Relaxed structures: Mg6S5Se

In Mg6S5Se, one S atom in 20 (site 2 of 3) was replaced by P or As. All runs used one cell of 48 atoms, in which the atoms and the lattice relaxed.

Mg6S5Se (C2/m), relaxed in BEEF-vdW (VASP):
{"group": "C2/m", "cell": {"a": 6.474, "b": 11.215, "c": 6.472, "beta": 109.47}, "sites": [["Mg", "4i", 0.2423, 0.5, 0.254], ["Mg", "8j", 0.2449, 0.3288, 0.7473], ["S", "2d", 0, 0.5, 0.5], ["S", "4g", 0, 0.3336, 0], ["S", "4h", 0, 0.1667, 0.5], ["Se", "2a", 0, 0, 0]]}

P substituting for S (site 2 of 3) in Mg6S5Se (C2/m), 1 in 20, spin-polarized, relaxed in HSE06 (our DFT code):
48
Lattice="5.3467 5.5748 -6.1001 5.3467 -5.5748 -6.1001 -7.44 5.5748 -6.0653" pbc="T T T"
S 2.169 3.717 -15.21
Mg 3.204 1.899 -13.7
Mg 0.002 3.672 -13.703
Mg 3.285 5.585 -13.702
Mg 0.064 7.472 -13.738
S 7.497 1.832 -12.192
S 1.103 1.898 -12.174
S 4.31 3.714 -12.181
Se 1.103 5.555 -12.174
S -2.06 7.448 -12.173
Mg 8.511 -0.013 -10.66
Mg 2.059 0.029 -10.597
Mg -0.997 1.899 -10.649
Mg 5.382 1.897 -10.648
Mg 2.205 3.672 -10.646
Mg -1.078 5.585 -10.646
Mg 2.143 7.472 -10.61
Mg -1.029 9.241 -10.522
S 6.421 -0.003 -9.153
S -3.153 1.836 -9.168
S 6.424 3.713 -9.171
S -3.149 5.596 -9.169
S 3.223 -1.861 -9.112
S 0.009 0.022 -9.079
S 3.224 1.858 -9.132
S 0.038 3.717 -9.138
S 3.225 5.572 -9.13
S 0.013 7.411 -9.08
Mg -2.111 3.667 -7.726
Mg -5.199 5.604 -7.652
Mg 4.265 -3.677 -7.635
Mg 1.074 -1.907 -7.617
Mg 4.345 0.001 -7.642
Mg 1.051 1.912 -7.612
Mg 4.279 3.665 -7.644
Mg 1.136 5.562 -7.623
S 5.337 -1.861 -6.102
Se 2.15 0.011 -6.091
S -1.08 1.873 -6.076
S 2.15 3.718 -6.091
P -4.243 3.756 -6.074
Se -7.389 5.539 -6.071
Se -1.097 5.539 -6.077
Mg 3.226 -1.907 -4.566
Mg 3.249 1.912 -4.571
Mg -0.045 0.001 -4.541
Mg 0.021 3.665 -4.539
S 1.076 1.858 -3.051

P substituting for S (site 2 of 3) in Mg6S5Se (C2/m), 1 in 20, spin-polarized, relaxed in PBEsol (our DFT code):
48
Lattice="5.3369 5.5329 -6.0718 5.3369 -5.5329 -6.0718 -7.4694 5.5329 -6.0749" pbc="T T T"
S 2.133 3.694 -15.179
Mg 3.167 1.885 -13.677
Mg -0.032 3.643 -13.689
Mg 3.252 5.541 -13.681
Mg -0.023 7.446 -13.72
S 7.472 1.831 -12.144
S 1.069 1.85 -12.146
S -2.122 3.69 -12.142
S 4.26 3.69 -12.149
Se 1.069 5.544 -12.146
Mg 2.074 -0.017 -10.565
Mg 8.486 -0.007 -10.607
Mg -1.029 1.885 -10.615
Mg 5.354 1.887 -10.617
Mg 2.17 3.643 -10.602
Mg -1.114 5.541 -10.611
Mg 2.161 7.446 -10.572
Mg -1.031 9.171 -10.573
S 6.382 3.694 -9.151
S 3.225 -1.839 -9.065
S -0.008 0.015 -9.076
S 6.405 0.003 -9.112
S -3.19 1.824 -9.148
S 3.201 1.838 -9.105
S 0.005 3.694 -9.113
S -3.191 5.548 -9.144
S 3.202 5.535 -9.105
S -0.009 7.357 -9.072
Mg -5.273 5.516 -7.655
Mg 4.254 -3.646 -7.6
Mg 1.041 -1.891 -7.599
Mg 4.332 0.002 -7.605
Mg 1.039 1.895 -7.603
Mg -2.167 3.638 -7.647
Mg 4.248 3.641 -7.614
Mg 1.122 5.526 -7.609
Se 2.135 0.004 -6.073
S -1.068 1.846 -6.068
S 5.339 1.846 -6.077
P -4.268 3.692 -6.074
S 2.135 3.692 -6.073
Se -7.455 5.521 -6.079
Se -1.08 5.521 -6.07
Mg 3.23 -1.891 -4.546
Mg -0.061 0.002 -4.541
Mg 3.232 1.895 -4.542
Mg 0.022 3.641 -4.531
S 1.07 1.838 -3.04

P substituting for S (site 2 of 3) in Mg6S5Se (C2/m), 1 in 20, spin-polarized, relaxed in r2SCAN (our DFT code):
48
Lattice="5.3573 5.5837 -6.1097 5.3573 -5.5837 -6.1097 -7.4564 5.5837 -6.0763" pbc="T T T"
S 2.173 3.723 -15.236
Mg 0.061 7.486 -13.756
Mg 3.21 1.902 -13.724
Mg 0.003 3.68 -13.725
Mg 3.289 5.593 -13.727
S 7.511 1.837 -12.211
S 1.104 1.898 -12.194
S 4.316 3.721 -12.2
Se 1.104 5.565 -12.194
S -2.071 7.458 -12.192
Mg 8.528 -0.012 -10.674
Mg -1.002 1.902 -10.665
Mg 5.391 1.899 -10.664
Mg 2.205 3.68 -10.664
Mg -1.08 5.593 -10.662
Mg 2.065 0.022 -10.619
Mg 2.148 7.486 -10.633
Mg -1.026 9.258 -10.55
S 6.434 -0.002 -9.167
S -3.161 1.842 -9.182
S 0.036 3.723 -9.152
S 6.435 3.719 -9.186
S -3.157 5.604 -9.182
S 3.23 -1.865 -9.127
S 0.009 0.02 -9.097
S 3.229 1.861 -9.148
S 3.231 5.582 -9.146
S 0.012 7.425 -9.097
Mg 4.35 0.001 -7.655
Mg -2.122 3.674 -7.729
Mg 4.287 3.673 -7.655
Mg -5.214 5.606 -7.66
Mg 4.275 -3.684 -7.648
Mg 1.074 -1.908 -7.629
Mg 1.056 1.913 -7.627
Mg 1.137 5.572 -7.638
S 5.349 -1.863 -6.112
Se 2.154 0.01 -6.101
S -1.078 1.874 -6.087
S 2.154 3.725 -6.101
P -4.253 3.756 -6.085
Se -7.412 5.552 -6.081
Se -1.094 5.552 -6.088
Mg 3.233 -1.908 -4.574
Mg 3.252 1.913 -4.576
Mg -0.043 0.001 -4.548
Mg 0.021 3.673 -4.547
S 1.079 1.861 -3.055

P substituting for S (site 2 of 3) in Mg6S5Se (C2/m), 1 in 20, spin-polarized, relaxed in BEEF-vdW (VASP):
48
Lattice="5.3916 5.6238 -6.15 5.3916 -5.6238 -6.15 -7.5048 5.6238 -6.1169" pbc="T T T"
S 2.19 3.749 -15.34
Mg 3.231 1.923 -13.818
Mg 0.003 3.699 -13.817
Mg 3.316 5.633 -13.818
Mg 0.057 7.548 -13.838
S 7.559 1.847 -12.292
S 1.111 1.914 -12.275
S 4.345 3.748 -12.282
Se 1.111 5.601 -12.275
S -2.089 7.509 -12.274
Mg 2.065 0.02 -10.697
Mg 8.576 -0.013 -10.74
Mg -1.01 1.923 -10.733
Mg 5.426 1.922 -10.731
Mg 2.219 3.699 -10.733
Mg -1.095 5.633 -10.733
Mg 2.165 7.548 -10.712
Mg -1.024 9.32 -10.621
S 3.251 -1.878 -9.188
S 0.009 0.022 -9.157
S 6.475 -0.001 -9.226
S -3.184 1.853 -9.242
S 3.249 1.875 -9.209
S 0.032 3.749 -9.21
S 6.476 3.746 -9.246
S -3.179 5.646 -9.244
S 3.252 5.622 -9.208
S 0.014 7.477 -9.158
Mg -2.146 3.696 -7.78
Mg 4.3 -3.702 -7.702
Mg 1.08 -1.928 -7.683
Mg 4.383 0 -7.709
Mg 1.064 1.93 -7.681
Mg 4.312 3.695 -7.707
Mg -5.235 5.644 -7.704
Mg 1.151 5.611 -7.694
S 5.381 -1.876 -6.151
Se 2.168 0.008 -6.142
S -1.081 1.886 -6.127
P -4.281 3.784 -6.125
S 2.168 3.752 -6.142
Se -7.461 5.594 -6.122
Se -1.1 5.594 -6.128
Mg 3.255 -1.928 -4.6
Mg -0.048 0 -4.574
Mg 3.271 1.93 -4.602
Mg 0.023 3.695 -4.577
S 1.086 1.875 -3.074

As substituting for S (site 2 of 3) in Mg6S5Se (C2/m), 1 in 20, spin-polarized, relaxed in HSE06 (our DFT code):
48
Lattice="5.3555 5.5834 -6.1117 5.3555 -5.5834 -6.1117 -7.4503 5.5834 -6.0751" pbc="T T T"
S 2.165 3.722 -15.233
Mg 0.051 7.453 -13.794
Mg 3.207 1.897 -13.721
Mg 0.002 3.678 -13.721
Mg 3.29 5.601 -13.723
S 7.51 1.837 -12.214
S 1.107 1.906 -12.196
S 4.314 3.72 -12.207
Se 1.107 5.561 -12.196
S -2.065 7.458 -12.197
Mg 8.526 -0.012 -10.687
Mg -0.994 1.897 -10.671
Mg 5.391 1.903 -10.677
Mg 2.212 3.678 -10.671
Mg -1.077 5.601 -10.669
Mg 2.081 0.061 -10.584
Mg 2.162 7.453 -10.598
Mg -1.056 9.256 -10.513
S 6.429 -0.007 -9.175
S -3.153 1.835 -9.194
S 0.049 3.722 -9.159
S 6.429 3.717 -9.199
S -3.149 5.609 -9.195
S 3.234 -1.866 -9.118
S 0.007 0.026 -9.086
S 3.233 1.867 -9.145
S 3.235 5.576 -9.142
S 0.01 7.419 -9.086
Mg -2.086 3.673 -7.768
Mg 4.294 3.67 -7.653
Mg -5.223 5.644 -7.697
Mg 4.273 -3.68 -7.64
Mg 1.075 -1.91 -7.631
Mg 4.352 -0.004 -7.65
Mg 1.051 1.914 -7.617
Mg 1.138 5.571 -7.629
S 5.35 -1.864 -6.11
Se 2.154 0.008 -6.103
S -1.077 1.874 -6.083
S 2.154 3.724 -6.103
As -4.249 3.763 -6.084
Se -7.402 5.547 -6.082
Se -1.095 5.547 -6.087
Mg 3.233 -1.91 -4.574
Mg -0.044 -0.004 -4.555
Mg 3.257 1.914 -4.588
Mg 0.014 3.67 -4.552
S 1.075 1.867 -3.06

As substituting for S (site 2 of 3) in Mg6S5Se (C2/m), 1 in 20, spin-polarized, relaxed in PBEsol (our DFT code):
48
Lattice="5.3449 5.5411 -6.0824 5.3449 -5.5411 -6.0824 -7.4798 5.5411 -6.0848" pbc="T T T"
S 2.127 3.699 -15.2
Mg -0.04 7.426 -13.778
Mg 3.169 1.882 -13.696
Mg -0.033 3.649 -13.703
Mg 3.255 5.556 -13.699
S 7.484 1.837 -12.165
S 1.071 1.854 -12.167
S -2.121 3.695 -12.158
S 4.264 3.695 -12.175
Se 1.071 5.554 -12.167
Mg 8.499 -0.006 -10.633
Mg -1.027 1.882 -10.638
Mg 5.361 1.892 -10.646
Mg 2.175 3.649 -10.63
Mg -1.112 5.556 -10.634
Mg 2.182 7.426 -10.555
Mg -1.07 9.185 -10.555
Mg 2.096 0.014 -10.546
S -3.191 1.823 -9.172
S 6.387 3.699 -9.178
S -3.192 5.561 -9.169
S 3.235 -1.842 -9.07
S -0.011 0.02 -9.082
S 6.411 -0.004 -9.134
S 3.21 1.849 -9.116
S 0.015 3.699 -9.134
S 3.212 5.537 -9.114
S -0.012 7.364 -9.079
Mg -2.133 3.644 -7.696
Mg -5.298 5.555 -7.704
Mg 4.261 -3.649 -7.603
Mg 1.041 -1.894 -7.612
Mg 4.339 -0.002 -7.61
Mg 1.04 1.897 -7.608
Mg 4.263 3.646 -7.62
Mg 1.123 5.535 -7.615
Se 2.139 0.001 -6.083
S -1.068 1.848 -6.076
S 5.345 1.848 -6.09
As -4.274 3.7 -6.084
S 2.139 3.697 -6.083
Se -7.464 5.528 -6.09
Se -1.083 5.528 -6.079
Mg 3.236 -1.894 -4.554
Mg -0.062 -0.002 -4.556
Mg 3.237 1.897 -4.558
Mg 0.015 3.646 -4.545
S 1.068 1.849 -3.05

As substituting for S (site 2 of 3) in Mg6S5Se (C2/m), 1 in 20, spin-polarized, relaxed in r2SCAN (our DFT code):
48
Lattice="5.3669 5.5943 -6.1221 5.3669 -5.5943 -6.1221 -7.4706 5.5943 -6.0894" pbc="T T T"
S 2.171 3.728 -15.266
Mg 3.293 5.609 -13.751
Mg 0.05 7.473 -13.813
Mg 3.213 1.9 -13.749
Mg 0.001 3.686 -13.749
S 7.524 1.843 -12.236
S 1.106 1.906 -12.22
S 4.32 3.727 -12.229
Se 1.106 5.57 -12.22
S -2.078 7.47 -12.222
Mg 8.543 -0.011 -10.702
Mg -1.002 1.9 -10.691
Mg 5.4 1.906 -10.694
Mg 2.21 3.686 -10.691
Mg -1.081 5.609 -10.688
Mg 2.087 0.052 -10.61
Mg 2.161 7.473 -10.626
Mg -1.056 9.278 -10.547
S 6.443 -0.006 -9.189
S -3.165 1.842 -9.208
S 3.236 1.87 -9.163
S 0.041 3.728 -9.173
S 6.441 3.724 -9.215
S -3.162 5.619 -9.21
S 3.239 5.589 -9.161
S 3.241 -1.87 -9.135
S 0.006 0.025 -9.107
S 0.01 7.436 -9.109
Mg -2.1 3.683 -7.77
Mg 4.282 -3.688 -7.656
Mg 4.358 -0.004 -7.664
Mg 4.301 3.679 -7.667
Mg -5.243 5.646 -7.707
Mg 1.075 -1.911 -7.645
Mg 1.054 1.915 -7.635
Mg 1.139 5.583 -7.648
S 5.362 -1.867 -6.121
Se 2.158 0.009 -6.114
S -1.078 1.875 -6.096
S 2.158 3.731 -6.114
As -4.261 3.768 -6.098
Se -7.431 5.564 -6.096
Se -1.091 5.564 -6.099
Mg 3.24 -1.911 -4.583
Mg -0.043 -0.004 -4.564
Mg 3.261 1.915 -4.593
Mg 0.014 3.679 -4.561
S 1.079 1.87 -3.065

As substituting for S (site 2 of 3) in Mg6S5Se (C2/m), 1 in 20, spin-polarized, relaxed in BEEF-vdW (VASP):
48
Lattice="5.4004 5.634 -6.163 5.4004 -5.634 -6.163 -7.5131 5.634 -6.1263" pbc="T T T"
S 2.19 3.755 -15.366
Mg 0.051 7.523 -13.902
Mg 3.235 1.92 -13.839
Mg 0.006 3.708 -13.837
Mg 3.323 5.65 -13.839
S 1.116 1.926 -12.298
S 7.572 1.853 -12.317
S 4.351 3.754 -12.309
Se 1.116 5.608 -12.298
S -2.09 7.521 -12.302
Mg 8.591 -0.012 -10.772
Mg -1.004 1.92 -10.757
Mg 5.437 1.928 -10.762
Mg 2.226 3.708 -10.76
Mg -1.092 5.65 -10.757
Mg 2.09 0.061 -10.678
Mg 2.18 7.523 -10.695
Mg -1.052 9.336 -10.612
S -3.18 1.852 -9.271
S 6.483 3.751 -9.275
S -3.176 5.662 -9.271
S 3.262 -1.883 -9.196
S 0.007 0.028 -9.163
S 6.483 -0.006 -9.25
S 3.258 1.884 -9.223
S 0.042 3.755 -9.23
S 3.261 5.628 -9.221
S 0.012 7.485 -9.163
Mg -2.117 3.702 -7.822
Mg -5.259 5.695 -7.755
Mg 4.308 -3.706 -7.709
Mg 1.083 -1.931 -7.698
Mg 4.391 -0.005 -7.716
Mg 1.062 1.933 -7.687
Mg 4.327 3.7 -7.719
Mg 1.153 5.622 -7.699
S 5.394 -1.88 -6.161
Se 2.172 0.007 -6.154
S 2.172 3.758 -6.154
S -1.079 1.887 -6.132
As -4.285 3.797 -6.135
Se -7.471 5.602 -6.135
Se -1.099 5.602 -6.136
Mg 3.261 -1.931 -4.609
Mg -0.047 -0.005 -4.591
Mg 3.282 1.933 -4.621
Mg 0.017 3.7 -4.589
S 1.086 1.884 -3.084
